CaNbP (P4/nmm)

CaNbP was built from CaZrP (P4/nmm) by replacing Zr by Nb.

We optimised the atoms and lattice with plane-wave r2SCAN in our DFT code, keeping the symmetry. For comparison we relaxed it with PBEsol (our DFT code).

Computing times, on virtual CPUs of a shared Intel Xeon server
Method | k-points | One run
r2SCAN (our DFT code) | 9×9×5 | 55 s on 1 CPU
PBEsol (our DFT code) | 9×9×5 | 29 s on 1 CPU
r2SCAN+rVV10 (VASP) | 9×9×5 | not given
OFR2 (VASP) | 9×9×5 | not given
HSE06 (our DFT code) | 7×7×4 | 2.4 min on 2 CPUs
PBEsol+DMFT (w2dynamics) | 10×10×4 | not given
One run is the wall time to compute the 6-atom cell from scratch, at fixed geometry with those k-points, plus any analysis of its bands, orbitals and charges, which differs between methods. DMFT's k-points and times are for primitive cells, which can have fewer atoms, and one run covers its bands and all the iterations of its loop.

The formation energy's elemental references include orthorhombic P. The plasma energy is the unscreened one, from the bands' slopes on the Fermi surface, which was sampled on a fine grid of its own, and not on the k-mesh. It is not the plasmon's energy, which is shifted by transitions between bands. Among metals that have been measured, Drude fits to optical data mostly come within 10% of such values for simple and noble metals. They are up to about 40% lower for transition metals and their compounds, and lower still for strongly correlated ones. The mean over directions is a root mean square, and can be far from the value in any one direction: here the values in the basal plane and along c differ by a factor of up to 1.5. The product ρλ of resistivity and mean free path follows from the Fermi surface alone, which was sampled on a fine grid of its own, and not on the k-mesh. It assumes one mean free path λ for all electrons, and gives neither ρ nor λ by itself. The smaller it is, the less resistivity a thin film's or wire's surfaces add. As a guide to real films it is rough: among metals that have been measured, fits to resistivity against thickness match it for some, and are larger for most, at times tenfold. The mean over directions is a harmonic one, and can be far from the value in any one direction: here the values in the basal plane and along c differ by a factor of up to 1.5.

The crystal is tetragonal (P4/nmm). Its primitive cell in JSON:
{"lattice_angstrom": [[3.9745, 0.0, 0.0], [0.0, 3.9745, 0.0], [0.0, 0.0, 7.6407]], "species": ["P", "P", "Ca", "Ca", "Nb", "Nb"], "fractional": [[0.5, 0.0, 0.7687], [0.0, 0.5, 0.2313], [0.5, 0.0, 0.3539], [0.0, 0.5, 0.6461], [0.0, 0.0, 0.0], [0.5, 0.5, 0.0]]}

Method | Formation energy (eV/atom) | Volume per atom (Å³) | Drude plasma energy (mean over directions), in eV | Resistivity times mean free path, ρλ (mean over directions), in 10⁻¹⁶ Ω m²
r2SCAN | −0.919 | 20.12 | 3.24 | 18.4
PBEsol | −0.864 | 19.61 | 3.42 | 15.7

It has no band gap in r2SCAN, and the states at the Fermi level are mainly Nb d and Ca d. It has none in HSE06 either. Dynamical mean-field theory (PBEsol+DMFT in w2dynamics; U = 3 eV and J = 0.48 eV on Nb d; a static U of 2 eV on P p) describes the paramagnet at 600 K. Such results depend on U and J, and some true Mott insulators stay metals. The paramagnet is a Fermi liquid. It has a mass enhancement of 1.1 and no large unscreened d moment.

At 0 K, PBEsol finds almost no stiffness against one strain.